HfVSe4 (P2/m)

The starting structure is that of HfSe2 (P-3m1), with half of the Hf replaced by V in one ordered arrangement.

PBE+D3(BJ): plane-wave DFT (GPAW), gave the structure

Computing times, on virtual CPUs of a shared server
Method | k-points | One run
PBE+D3(BJ) (GPAW) | 6×10×6 | 4 min on 8 CPUs
One run is the wall time to compute the 6-atom cell from scratch, at fixed geometry with those k-points, plus any analysis of its bands, orbitals and charges, which differs between methods.

The density of states is a broadened average over interpolated bands, and can be 20% or more from the value at the Fermi level itself. The spins were started parallel, and another order may lie lower.

The crystal is monoclinic (P2/m). Its primitive cell in extended XYZ format, in Å:
6
Lattice="5.9217 0 0.0049 0 3.5364 0 0.0051 0 6.1451" pbc="T T T"
V 0.003 1.768 3.073
Se 1.62 1.768 5.045
Se 4.384 0 4.011
Se 1.543 0 2.139
Se 4.307 1.768 1.105
Hf 0 0 0

Property | PBE+D3(BJ)
Formation energy (eV/atom) | −0.957
Spin moment per atom (μB) | 0.19
Volume per atom (Å³) | 21.45
Density of states at E_F (states/eV per atom) | 0.46

It has no band gap in PBE+D3(BJ), and the states at the Fermi level are mainly V d and Se p.